Relaxed structures from a DFT study of In on Ti's site in SrTiO3 (Pm-3m)

They can include metastable forms and reference structures, such as a clean host or a free molecule. Learned potentials proposed many of the starting structures, and made any amorphous part.

A periodic cell (InO36Sr12Ti11, charge -1), relaxed in r2SCAN:
60
Lattice="3.9067 7.8133 3.9067 3.9067 3.9067 -7.8133 -3.9067 7.8133 -3.9067" pbc="T T T"
O 0.006 9.885 -9.686
O 2.079 9.849 -7.824
Sr -0.016 11.682 -7.826
Sr 3.918 15.65 -7.784
O 1.76 13.509 -7.71
O 3.797 5.638 -6.05
O 2.11 7.809 -5.959
O 0.027 9.614 -6.03
O 3.906 13.528 -6.001
O 2.09 15.616 -5.962
Ti 1.952 5.853 -5.875
Ti -1.94 9.758 -5.875
Ti 1.957 9.771 -5.868
Ti 1.958 13.668 -5.864
O -0.008 6.018 -5.762
O 3.9 9.962 -5.781
O 5.721 15.595 -5.772
O 5.656 7.921 -5.71
O 1.805 11.702 -5.726
O -1.751 9.916 -4.027
O 2.06 5.969 -3.915
Sr 0.033 7.798 -3.944
Sr 3.887 7.812 -3.884
O 1.86 9.642 -3.915
O 5.963 9.911 -3.904
Sr 0.034 11.74 -3.914
Sr 3.911 11.721 -3.918
O 5.699 13.573 -3.927
O 2.068 13.761 -3.897
Sr 3.905 15.609 -3.925
O 2.117 3.907 -2.109
O -1.736 7.689 -2.113
O 3.929 9.593 -2.068
O 2.153 11.719 -2.075
O 0.007 13.537 -2.05
O 0.02 5.648 -2.048
Ti -1.927 5.841 -1.961
Ti 1.968 5.839 -1.96
In -1.948 9.759 -1.962
Ti 1.968 9.759 -1.95
Ti 5.86 9.776 -1.968
Ti 1.969 13.652 -1.957
O 1.81 7.799 -1.87
O 1.829 15.62 -1.867
O 0.013 2.082 -1.83
O 3.892 5.994 -1.797
O 0.122 9.972 -1.783
O 5.674 11.705 -1.845
Sr -0.006 3.906 -0.009
O 1.84 5.756 -0.004
Sr 0.02 7.795 -0.01
Sr 3.926 7.817 0
O 5.76 9.661 -0.025
O 2.127 9.85 0.003
Sr 3.917 11.703 -0.004
O 1.864 13.517 -0.017
Sr 0.004 15.587 -0.047
O 2.106 7.827 1.845
Ti 1.944 5.86 1.943
Ti 1.962 9.756 1.947

A periodic cell (InO36Sr12Ti11, charge +1), relaxed in r2SCAN:
60
Lattice="3.9067 7.8133 3.9067 3.9067 3.9067 -7.8133 -3.9067 7.8133 -3.9067" pbc="T T T"
Ti 1.913 9.668 -9.773
O 1.182 11.858 -9.75
O 1.97 9.842 -7.858
O 2.074 5.884 -7.789
O -1.902 9.821 -7.831
Sr 3.936 15.632 -7.764
O 2.044 13.689 -7.691
Sr -0.045 11.683 -7.612
Ti 1.858 5.806 -5.87
O 2.201 7.779 -5.874
O 5.592 7.951 -5.871
O 0.047 9.692 -5.885
Ti -1.971 9.766 -5.874
Ti 1.992 9.77 -5.863
Ti 5.815 9.789 -5.873
O 3.909 9.956 -5.889
O 3.885 17.364 -5.884
O 4.023 5.197 -5.829
O 0.041 5.96 -5.847
O 1.919 11.714 -5.815
O -0.004 13.621 -5.801
Ti 1.955 13.694 -5.836
O 3.958 13.724 -5.763
O 1.886 15.606 -5.79
Sr 0.087 7.836 -3.97
O -1.901 9.768 -4.021
Sr 0.048 11.752 -3.972
Sr 0.03 3.88 -3.908
O 2.027 5.881 -3.936
O -1.974 5.976 -3.891
O 2.032 9.761 -3.915
O 5.867 9.784 -3.914
Sr 3.885 11.716 -3.919
O 1.986 13.62 -3.861
Sr 3.865 15.631 -3.896
Sr 3.915 7.862 -3.834
O 1.886 3.943 -1.974
O -1.838 3.952 -1.977
Ti 1.955 5.919 -1.952
O -0.058 6.11 -1.99
O 2.077 7.811 -1.956
O 0.175 9.627 -1.978
Ti 2.036 9.787 -1.951
Ti 5.884 9.774 -1.952
In -1.816 9.882 -1.955
O 5.708 11.697 -1.979
O -0.011 13.594 -1.973
Ti 1.895 13.685 -1.96
O 1.909 15.615 -2.034
O 3.939 9.719 -1.925
O 2.033 11.735 -1.897
Sr 0.01 3.962 -0.07
O 1.922 5.902 -0.015
Sr 0.057 7.837 0.048
Sr 3.919 7.825 -0.031
O 1.963 9.79 0.029
O 1.997 7.853 1.943
O 3.923 9.765 1.914
Ti 1.968 9.735 1.95
Sr 3.858 7.776 3.745

A periodic cell (InO78Sr26Ti25, charge -1), relaxed in r2SCAN:
130
Lattice="11.72 3.9067 0 0 11.72 -3.9067 3.9067 0 11.72" pbc="T T T"
O 2.162 11.597 -2.104
O 7.832 13.497 -2.057
O 3.92 9.559 -2.018
Ti 1.947 9.756 -1.956
Ti 9.759 9.768 -1.96
O 9.904 11.709 -2.015
Ti 9.749 13.678 -1.961
O 1.807 7.786 -1.863
Ti 5.841 9.767 -1.949
O 7.812 9.882 -1.885
O 5.725 11.703 -1.897
O 11.717 13.799 -1.875
O 2.124 2.095 -0.122
Sr 3.938 3.931 -0.019
Sr 7.811 3.898 -0.018
O 1.872 5.769 -0.004
O 9.601 5.794 -0.005
O 5.938 5.92 -0.003
Sr 3.91 7.81 0.002
Sr 7.81 7.815 0.007
Sr 11.707 7.824 -0.011
O 5.787 9.694 -0.004
O 9.835 9.836 0.005
O 2.031 9.858 0.004
Sr 3.915 11.707 0.01
Sr 7.815 11.714 -0.007
Sr 11.711 11.722 -0.001
O 9.685 13.611 0.003
O 11.598 5.659 1.795
O 6.055 3.916 1.878
O 3.903 5.732 1.874
Ti 9.755 5.85 1.948
O 2.094 7.838 1.864
O 9.899 7.825 1.897
O 7.81 9.646 1.885
O 5.981 11.721 1.863
O 11.722 13.562 1.862
In 1.952 1.953 1.954
Ti 5.869 1.959 1.959
O 9.567 3.893 2.027
Ti 1.95 5.871 1.956
Ti 5.873 5.853 1.959
O 5.72 7.82 2.016
Ti 1.953 9.762 1.951
Ti 5.865 9.76 1.96
Ti 9.781 9.763 1.951
O 3.909 9.904 2.027
O 11.7 9.972 2.018
O 9.614 11.732 2.02
Ti 9.756 13.66 1.963
O 4.026 2.149 2.11
O 1.739 4.027 2.102
O 7.791 6.032 2.058
O 6.021 2.015 3.912
Sr 3.919 3.937 3.937
Sr 7.811 3.911 3.924
Sr 11.683 3.88 3.928
O 5.76 5.775 3.901
O 9.853 5.92 3.919
O 2.022 6.003 3.928
Sr 3.91 7.818 3.904
Sr 7.819 7.822 3.911
O 9.699 9.704 3.909
O 5.933 9.845 3.897
Sr 3.898 11.716 3.911
Sr 7.802 11.71 3.893
Sr 11.713 11.727 3.917
O 13.593 13.563 3.921
O 9.9 13.736 3.902
O 1.78 1.808 4.03
Sr 11.693 7.821 3.951
O 5.96 7.807 5.734
O 3.909 1.852 5.758
O 9.869 3.91 5.803
O 7.805 5.759 5.771
O 13.764 7.822 5.788
O 3.909 9.667 5.782
O 11.716 9.671 5.799
O 9.864 11.716 5.803
Ti 5.861 1.946 5.856
O 5.755 3.909 5.924
Ti 13.669 5.846 5.878
Ti 5.87 5.867 5.862
Ti 9.777 5.854 5.868
O 3.901 5.956 5.939
O 9.664 7.813 5.918
Ti 5.852 9.763 5.865
Ti 9.765 9.763 5.861
Ti 13.681 9.766 5.856
O 7.813 9.857 5.92
O 5.768 11.708 5.931
Ti 9.751 13.678 5.854
Ti 13.66 13.663 5.855
O 11.725 13.771 5.947
O 7.821 2.08 5.978
O 13.566 3.898 6.018
O 11.698 5.966 6.024
O 13.57 11.722 5.986
O 5.746 1.854 7.785
Sr 3.915 3.906 7.809
Sr 7.813 3.911 7.807
Sr 11.714 3.899 7.82
O 9.629 5.795 7.819
O 5.938 5.967 7.798
O 13.785 5.956 7.843
Sr 3.899 7.805 7.816
Sr 7.815 7.804 7.806
Sr 11.729 7.819 7.828
O 5.787 9.62 7.792
O 13.597 9.683 7.824
O 9.831 9.823 7.812
Sr 3.892 11.685 7.781
Sr 7.835 11.706 7.769
Sr 11.712 11.707 7.808
O 9.678 13.607 7.801
O 13.768 13.755 7.818
O 7.831 1.843 9.603
O 5.963 3.912 9.611
O 11.707 5.73 9.646
O 13.774 3.9 9.702
O 3.9 5.719 9.694
O 9.914 7.797 9.701
Ti 5.86 1.965 9.751
O 9.66 3.901 9.825
Ti 5.856 5.862 9.771
Ti 9.773 5.871 9.76
Ti 13.669 5.86 9.771
O 3.9 2.049 9.871
O 7.806 5.968 9.86
O 13.55 7.807 9.858

A periodic cell (InO36Sr12Ti11, charge -1), relaxed in r2SCAN:
60
Lattice="3.9067 7.8133 3.9067 3.9067 3.9067 -7.8133 -3.9067 7.8133 -3.9067" pbc="T T T"
Sr 3.892 7.816 -7.824
O 1.972 9.733 -7.811
Sr -0.014 11.708 -7.802
O 1.926 13.661 -7.698
O -0.019 5.891 -5.85
Ti 1.93 5.859 -5.86
O 3.79 5.857 -5.873
O 1.933 7.824 -5.853
Ti -1.954 9.767 -5.881
O 0.011 9.776 -5.904
Ti 1.949 9.764 -5.858
O 3.902 9.809 -5.868
Ti 5.85 9.788 -5.868
O 3.907 13.661 -5.857
Ti 5.857 13.673 -5.86
O 5.846 15.602 -5.862
O 3.899 17.552 -5.858
O 5.865 7.933 -5.843
O 1.935 11.708 -5.828
O -0.011 13.666 -5.812
Ti 1.951 13.669 -5.839
O 1.95 15.627 -5.829
O -1.933 9.782 -4.023
O 1.929 5.881 -3.898
Sr 0.01 7.803 -3.92
Sr 3.894 7.82 -3.894
O 1.982 9.746 -3.916
O 5.866 9.81 -3.899
Sr 0.011 11.728 -3.917
Sr 3.9 11.725 -3.9
O 1.96 13.654 -3.888
O 5.828 13.673 -3.912
Sr 3.899 15.619 -3.902
O -0.003 1.964 -1.962
O 1.974 3.918 -1.988
Ti 1.954 5.857 -1.955
O -1.95 7.694 -1.971
O 1.969 7.802 -1.962
O 3.926 9.734 -1.961
In -1.954 9.766 -1.954
Ti 1.974 9.763 -1.953
Ti 5.867 9.764 -1.962
O 1.998 11.721 -1.97
O 0.007 13.706 -1.956
O 1.959 15.626 -1.984
Ti -1.947 5.838 -1.946
O 0.004 5.811 -1.948
O 0.116 9.775 -1.946
O 5.815 11.719 -1.937
Ti 1.945 13.671 -1.945
O 1.932 5.894 -0.003
Sr 0.01 7.808 0.01
Sr 3.912 7.818 -0.004
O 1.981 9.765 0.003
O 5.856 9.785 -0.019
Sr 0.009 11.721 0.01
Sr 3.91 11.713 -0.006
O 1.945 13.629 -0.008
O 1.964 7.837 1.955
Sr 3.894 7.81 3.895

A periodic cell (InO78Sr26Ti25, charge -1), relaxed in r2SCAN:
130
Lattice="11.72 3.9067 0 0 11.72 -3.9067 3.9067 0 11.72" pbc="T T T"
O 1.952 7.786 -1.971
Ti 1.954 9.744 -1.955
O 3.921 9.722 -1.957
O 7.817 9.737 -1.952
Ti 5.861 9.765 -1.955
Ti 9.763 9.765 -1.956
O 1.954 11.598 -1.972
O 5.893 11.7 -1.96
O 11.714 13.632 -1.955
O 7.84 13.651 -1.959
Ti 9.771 13.674 -1.955
O 11.715 9.753 -1.95
O 9.756 11.709 -1.944
O 1.973 1.962 -0.123
Sr 3.917 3.918 -0.015
Sr 7.815 3.907 0
O 1.943 5.886 -0.007
O 5.849 5.857 -0.004
O 9.72 5.86 -0.005
Sr 3.905 7.811 0.001
Sr 7.81 7.811 0.001
Sr 11.705 7.823 -0.013
O 1.96 9.742 0.007
O 5.859 9.764 -0.005
O 9.768 9.769 0.004
Sr 3.92 11.709 0.012
Sr 7.818 11.72 -0.001
Sr 11.719 11.724 0
O 9.776 13.677 0.003
O 5.894 3.916 1.945
O 11.599 5.866 1.943
O 5.871 7.824 1.942
O 3.91 9.779 1.949
O 5.855 11.722 1.939
O 11.722 13.686 1.947
O 4.029 1.947 1.963
Ti 5.883 1.949 1.95
In 1.954 1.954 1.953
O 9.733 3.897 1.961
O 1.952 4.03 1.971
Ti 1.948 5.884 1.956
O 3.911 5.902 1.954
Ti 5.855 5.859 1.953
O 7.787 5.881 1.958
Ti 9.745 5.861 1.956
O 1.952 7.841 1.97
O 9.733 7.833 1.958
Ti 1.953 9.771 1.955
Ti 5.864 9.766 1.954
O 7.809 9.796 1.951
Ti 9.766 9.768 1.954
O 11.704 9.81 1.956
O 9.753 11.731 1.955
Ti 9.766 13.674 1.957
O 5.907 1.951 3.911
Sr 3.92 3.917 3.918
Sr 7.81 3.906 3.905
Sr 11.708 3.894 3.921
O 5.846 5.856 3.903
O 9.732 5.863 3.921
Sr 3.906 7.82 3.905
Sr 7.805 7.814 3.901
Sr 11.707 7.825 3.92
O 5.862 9.757 3.895
O 9.766 9.767 3.91
O 13.669 9.807 3.929
Sr 3.907 11.718 3.905
Sr 7.813 11.722 3.898
Sr 11.723 11.728 3.908
O 9.798 13.675 3.902
O 13.681 13.658 3.917
O 1.934 1.944 4.029
O 5.855 3.91 5.846
O 5.858 7.808 5.825
O 5.863 11.704 5.821
O 3.914 1.958 5.886
Ti 5.859 1.952 5.852
O 7.823 1.963 5.876
O 9.763 3.911 5.858
O 13.672 3.901 5.908
O 3.903 5.859 5.862
Ti 5.86 5.863 5.859
O 7.802 5.861 5.867
Ti 9.763 5.859 5.861
O 11.699 5.865 5.904
Ti 13.671 5.861 5.883
O 9.762 7.815 5.86
O 13.67 7.828 5.898
O 3.91 9.768 5.857
Ti 5.859 9.765 5.858
O 7.816 9.766 5.859
Ti 9.766 9.765 5.86
O 11.717 9.765 5.862
Ti 13.675 9.766 5.862
O 9.769 11.717 5.858
O 13.674 11.725 5.893
Ti 9.765 13.674 5.858
O 11.729 13.674 5.851
Ti 13.672 13.671 5.859
O 5.873 1.949 7.785
Sr 3.908 3.907 7.813
Sr 7.809 3.908 7.809
Sr 11.721 3.907 7.818
O 5.853 5.876 7.803
O 9.732 5.858 7.818
O 13.659 5.863 7.841
Sr 3.907 7.807 7.814
Sr 7.808 7.804 7.813
Sr 11.719 7.809 7.821
O 5.862 9.725 7.791
O 9.766 9.764 7.81
O 13.671 9.776 7.824
Sr 7.825 11.707 7.8
Sr 11.728 11.719 7.816
O 9.801 13.668 7.797
O 13.687 13.679 7.815
Sr 15.615 15.614 7.803
O 3.899 1.946 9.74
O 7.832 1.948 9.722
Ti 5.861 1.951 9.743
O 5.859 3.912 9.717
O 9.767 3.903 9.769
O 13.678 3.903 9.778
O 7.81 5.849 9.775
O 11.709 5.848 9.751
Ti 5.859 5.857 9.768
Ti 9.765 5.86 9.765
Ti 13.674 5.858 9.773
O 9.78 7.802 9.765
O 13.678 7.81 9.78

A periodic cell (InO36Sr12Ti11, charge -1), relaxed in HSE06:
60
Lattice="3.9067 7.8133 3.9067 3.9067 3.9067 -7.8133 -3.9067 7.8133 -3.9067" pbc="T T T"
O 0.005 9.868 -9.697
O 2.067 9.832 -7.822
Sr -0.015 11.681 -7.814
Sr 3.929 15.649 -7.786
O 1.794 13.522 -7.708
O 3.795 5.662 -6.019
O 0.025 9.635 -6.012
O 3.908 13.54 -5.976
Ti 1.961 5.852 -5.878
O 2.088 7.809 -5.947
Ti -1.943 9.754 -5.864
Ti 1.955 9.771 -5.866
Ti 1.961 13.671 -5.874
O 2.08 15.616 -5.947
O -0.009 6.001 -5.775
O 3.9 9.94 -5.791
O 5.737 15.596 -5.783
O 5.68 7.922 -5.729
O 1.82 11.699 -5.735
O -1.783 9.902 -4.028
O 2.039 5.958 -3.913
Sr 0.034 7.791 -3.948
Sr 3.887 7.82 -3.88
O 1.882 9.651 -3.917
O 5.954 9.894 -3.904
Sr 0.032 11.742 -3.924
Sr 3.913 11.72 -3.915
O 5.724 13.583 -3.926
O 2.049 13.746 -3.898
Sr 3.908 15.611 -3.921
O 2.099 3.909 -2.096
O -1.76 7.687 -2.099
O 3.929 9.609 -2.055
O 2.133 11.719 -2.066
O 0.02 5.669 -2.038
Ti 1.969 5.84 -1.962
Ti -1.929 5.852 -1.962
In -1.947 9.758 -1.962
Ti 5.855 9.775 -1.963
O 0.008 13.555 -2.04
Ti 1.974 13.652 -1.96
O 0.01 2.069 -1.854
O 1.832 7.799 -1.883
Ti 1.96 9.76 -1.949
O 5.694 11.704 -1.856
O 1.84 15.62 -1.882
O 3.893 5.974 -1.817
O 0.124 9.947 -1.812
Sr -0.014 3.913 -0.019
O 1.852 5.776 -0.006
Sr 0.028 7.789 0.002
Sr 3.921 7.814 -0.003
O 5.778 9.676 -0.024
O 2.102 9.84 0.003
Sr 3.914 11.703 -0.007
O 1.873 13.53 -0.019
Sr -0.006 15.588 -0.044
Ti 1.946 5.849 1.945
O 2.089 7.826 1.859
Ti 1.962 9.758 1.947

A periodic cell (InO36Sr12Ti11, net moment 1 μB), relaxed in HSE06:
60
Lattice="3.9067 7.8133 3.9067 3.9067 3.9067 -7.8133 -3.9067 7.8133 -3.9067" pbc="T T T"
O 0.014 9.867 -9.701
O 2.046 9.812 -7.824
Sr -0.03 11.7 -7.825
Sr 3.961 15.647 -7.751
O 1.857 13.538 -7.712
O 3.797 5.635 -5.973
O 0.019 9.652 -5.994
Ti 1.977 5.83 -5.87
O 2.103 7.816 -5.945
Ti -2.006 9.73 -5.872
Ti 1.852 9.717 -5.872
O 3.925 13.579 -5.944
Ti 1.964 13.684 -5.875
Ti 5.841 13.688 -5.864
O 2.072 15.609 -5.932
O -0.004 6.028 -5.807
O 5.466 7.984 -5.762
O 3.922 9.869 -5.794
O 1.975 11.649 -5.754
O 0.016 13.726 -5.768
O 5.758 15.597 -5.797
O -1.814 9.908 -4.033
Sr 0.07 11.72 -3.965
O 2.007 5.954 -3.917
Sr 0.019 7.77 -3.914
O 1.87 9.651 -3.916
O 5.987 9.883 -3.898
Sr 3.931 11.718 -3.896
O 5.76 13.582 -3.924
O 2.025 13.726 -3.901
Sr 3.888 15.601 -3.939
Sr 3.85 7.787 -3.84
O 2.075 3.907 -2.095
O -1.755 7.703 -2.077
O 3.93 9.616 -2.054
O 0.027 5.693 -2.01
Ti 1.944 5.809 -1.957
Ti 1.946 9.749 -1.954
In -1.951 9.799 -1.965
Ti 5.847 9.776 -1.971
O 2.172 11.726 -2.048
O 0.002 13.484 -2.025
Ti 2.03 13.63 -1.962
O 0.002 2.046 -1.885
Ti -1.947 5.872 -1.947
O 1.846 7.811 -1.887
O 5.68 11.707 -1.863
O 1.824 15.617 -1.895
O 0.111 10.027 -1.841
Sr -0.022 3.914 -0.038
O 1.917 5.788 -0.016
Sr 0.01 7.812 -0.02
Sr 3.924 7.817 -0.039
O 5.794 9.681 -0.027
O 2.073 9.821 0
Sr 3.908 11.694 0.007
O 1.899 13.555 -0.021
Sr 0.017 15.603 -0.014
Ti 2.075 5.89 1.934
O 2.048 7.799 1.863

A periodic cell (InO36Sr12Ti11, charge +1), relaxed in HSE06:
60
Lattice="3.9067 7.8133 3.9067 3.9067 3.9067 -7.8133 -3.9067 7.8133 -3.9067" pbc="T T T"
Ti 1.919 9.641 -9.774
O 1.175 11.911 -9.738
O 1.963 9.825 -7.861
O 2.068 5.876 -7.785
O -1.914 9.809 -7.83
Sr 3.942 15.641 -7.755
O 2.069 13.715 -7.69
Sr -0.063 11.671 -7.635
Ti 1.834 5.811 -5.872
O 0.043 5.946 -5.856
O 2.18 7.778 -5.869
O 5.633 7.957 -5.883
O 0.053 9.697 -5.886
Ti -1.98 9.766 -5.853
Ti 1.983 9.777 -5.862
Ti 5.807 9.78 -5.869
O 3.909 9.937 -5.902
Ti 1.957 13.702 -5.857
O 3.884 17.401 -5.885
O 4.059 5.206 -5.819
O 1.927 11.715 -5.833
O 0.001 13.631 -5.827
O 3.963 13.709 -5.761
O 1.906 15.605 -5.788
Sr 0.084 7.824 -3.972
O -1.89 9.774 -4.023
Sr 0.05 11.759 -3.994
O 2.003 5.872 -3.938
O -1.976 5.959 -3.887
O 2.035 9.768 -3.921
O 5.857 9.779 -3.916
Sr 3.878 11.713 -3.916
O 1.969 13.623 -3.858
Sr 3.857 15.632 -3.897
Sr 3.905 7.865 -3.839
O -1.855 3.948 -1.971
O 1.895 3.944 -1.972
O -0.058 6.085 -1.982
O 2.066 7.809 -1.972
O 0.186 9.647 -1.982
Ti 2.036 9.793 -1.952
In -1.796 9.895 -1.958
O 5.731 11.695 -1.973
O -0.008 13.613 -1.964
Ti 1.874 13.684 -1.967
O 1.924 15.613 -2.016
Ti 1.96 5.92 -1.95
O 3.937 9.721 -1.927
Ti 5.877 9.773 -1.946
O 2.027 11.735 -1.899
Sr 0.005 3.96 -0.058
O 1.935 5.914 -0.019
Sr 0.057 7.82 0.045
Sr 3.923 7.827 -0.032
O 1.968 9.775 0.034
Sr 3.936 11.689 -0.002
O 3.923 9.774 1.927
O 1.995 7.849 1.955
Ti 1.96 9.708 1.95
Sr 3.853 7.77 3.781

A periodic cell (InO36Sr12Ti11, charge +1), relaxed in DD-RSH-CAM:
60
Lattice="3.9067 7.8133 3.9067 3.9067 3.9067 -7.8133 -3.9067 7.8133 -3.9067" pbc="T T T"
Ti 1.913 9.625 -9.773
O 1.169 11.935 -9.74
O 1.964 9.824 -7.865
O 2.061 5.868 -7.78
O -1.921 9.802 -7.827
O 2.077 13.727 -7.686
Sr 3.937 15.645 -7.749
Sr -0.066 11.673 -7.646
Ti 1.824 5.805 -5.871
O 0.04 5.934 -5.859
O 2.165 7.771 -5.869
O 5.656 7.964 -5.89
O 0.058 9.708 -5.89
Ti -1.981 9.759 -5.852
Ti 1.983 9.785 -5.868
Ti 5.808 9.782 -5.867
O 3.913 9.926 -5.905
Ti 1.961 13.699 -5.86
O 3.884 17.406 -5.883
O 4.065 5.229 -5.823
O 1.934 11.717 -5.833
O 0.004 13.635 -5.834
O 3.966 13.705 -5.761
O 1.91 15.607 -5.79
Sr 0.089 7.825 -3.976
O -1.884 9.785 -4.027
Sr 0.052 11.766 -4.002
O -1.976 5.948 -3.878
O 1.995 5.871 -3.94
O 2.036 9.771 -3.927
O 5.854 9.78 -3.916
Sr 3.875 11.71 -3.916
O 1.964 13.628 -3.856
Sr 3.848 15.635 -3.894
Sr 3.903 7.868 -3.839
O 0.02 1.954 -1.973
O -1.867 3.941 -1.968
O 1.905 3.943 -1.973
Ti 1.966 5.918 -1.954
O -0.064 6.07 -1.977
O 2.069 7.804 -1.977
O 0.185 9.642 -1.978
Ti 2.024 9.784 -1.951
In -1.791 9.907 -1.957
O 5.734 11.694 -1.967
O -0.003 13.626 -1.959
Ti 1.876 13.683 -1.965
O 1.927 15.612 -2.009
O 3.934 9.719 -1.933
Ti 5.873 9.774 -1.941
O 2.018 11.727 -1.902
Sr 0.006 3.964 -0.063
O 1.94 5.92 -0.024
Sr 0.061 7.82 0.049
Sr 3.924 7.824 -0.033
O 1.976 9.772 0.036
Sr 3.938 11.682 0.001
O 1.991 7.852 1.954
Ti 1.967 9.712 1.957
Sr 3.848 7.764 3.789

A periodic cell (InO36Sr12Ti11, charge -1), relaxed in DD-RSH-CAM:
60
Lattice="3.9067 7.8133 3.9067 3.9067 3.9067 -7.8133 -3.9067 7.8133 -3.9067" pbc="T T T"
O 0.005 9.848 -9.708
O 2.052 9.816 -7.822
Sr -0.017 11.685 -7.811
O 1.818 13.54 -7.698
O 3.787 5.685 -5.998
O 0.026 9.653 -5.997
O 3.908 13.558 -5.956
Ti 1.958 5.851 -5.876
O 2.062 7.808 -5.937
Ti -1.942 9.756 -5.87
Ti 1.958 9.768 -5.867
Ti 1.96 13.668 -5.867
O 2.062 15.613 -5.934
O -0.014 5.983 -5.786
O 3.902 9.921 -5.804
O 5.754 15.592 -5.795
O 5.704 7.932 -5.747
O 1.837 11.696 -5.749
O -1.807 9.883 -4.039
O 2.021 5.946 -3.91
Sr 0.035 7.79 -3.941
Sr 3.886 7.821 -3.887
O 1.9 9.663 -3.92
O 5.943 9.88 -3.903
Sr 0.033 11.738 -3.925
Sr 3.911 11.718 -3.918
O 5.74 13.595 -3.924
O 2.036 13.734 -3.893
Sr 3.908 15.614 -3.921
O 2.082 3.912 -2.082
O -1.785 7.678 -2.082
O 2.117 11.719 -2.05
O 0.018 5.688 -2.026
Ti -1.932 5.847 -1.964
Ti 1.966 5.843 -1.962
O 3.934 9.626 -2.043
In -1.946 9.759 -1.961
Ti 1.964 9.761 -1.952
Ti 5.858 9.771 -1.961
O 0.007 13.575 -2.028
Ti 1.971 13.654 -1.962
O 0.01 2.051 -1.874
O 1.857 7.8 -1.893
O 5.71 11.703 -1.873
O 1.858 15.622 -1.895
O 3.893 5.956 -1.832
O 0.133 9.924 -1.833
Sr -0.014 3.915 -0.02
O 1.868 5.793 -0.007
Sr 0.029 7.789 0.003
Sr 3.921 7.811 -0.003
O 5.791 9.688 -0.029
O 2.087 9.828 0.001
Sr 0.024 11.74 0.023
Sr 3.917 11.705 -0.005
O 1.884 13.543 -0.019
Sr -0.008 15.59 -0.039
Ti 1.948 5.855 1.947
O 2.072 7.831 1.872
Ti 1.962 9.758 1.946

A periodic cell (InO36Sr12Ti11, net moment 1 μB), relaxed in DD-RSH-CAM:
60
Lattice="3.9067 7.8133 3.9067 3.9067 3.9067 -7.8133 -3.9067 7.8133 -3.9067" pbc="T T T"
O 0.017 9.849 -9.708
O 2.037 9.797 -7.822
Sr -0.035 11.702 -7.829
Sr 3.962 15.643 -7.755
O 1.869 13.547 -7.701
O 3.788 5.654 -5.96
O 0.013 9.661 -5.985
Ti 1.973 5.837 -5.868
O 2.103 7.824 -5.933
Ti -2.009 9.734 -5.878
Ti 1.832 9.726 -5.874
O 3.925 13.586 -5.933
Ti 1.962 13.678 -5.869
Ti 5.841 13.677 -5.866
O 2.059 15.606 -5.919
O -0.005 6.012 -5.814
O 5.499 7.989 -5.772
O 3.917 9.885 -5.804
O 1.968 11.648 -5.763
O 0.014 13.72 -5.776
O 5.772 15.587 -5.811
O -1.832 9.886 -4.044
Sr 0.058 11.722 -3.96
O 2.001 5.944 -3.914
Sr 0.013 7.762 -3.908
O 1.876 9.663 -3.922
O 5.978 9.875 -3.9
Sr 3.928 11.731 -3.877
O 5.77 13.595 -3.923
O 2.022 13.714 -3.895
Sr 3.888 15.603 -3.944
Sr 3.861 7.782 -3.838
O 2.061 3.911 -2.086
O -1.776 7.693 -2.064
O 3.939 9.629 -2.053
O 0.027 5.708 -1.997
Ti 1.946 5.813 -1.951
In -1.952 9.8 -1.965
Ti 1.958 9.754 -1.959
Ti 5.854 9.772 -1.973
O 2.155 11.729 -2.036
O 0.01 13.508 -2.02
Ti 2.029 13.639 -1.958
O 0.001 2.029 -1.899
Ti -1.947 5.864 -1.946
O 1.863 7.813 -1.901
O 0.125 9.991 -1.852
O 5.7 11.708 -1.876
O 1.837 15.62 -1.909
Sr -0.017 3.904 -0.045
O 1.922 5.803 -0.014
Sr 0.01 7.823 -0.039
Sr 3.92 7.818 -0.042
O 5.799 9.691 -0.033
O 2.064 9.81 -0.002
Sr 3.91 11.696 0.004
O 1.908 13.563 -0.019
Sr 0.018 15.601 -0.007
Ti 2.09 5.878 1.938
O 2.027 7.796 1.877
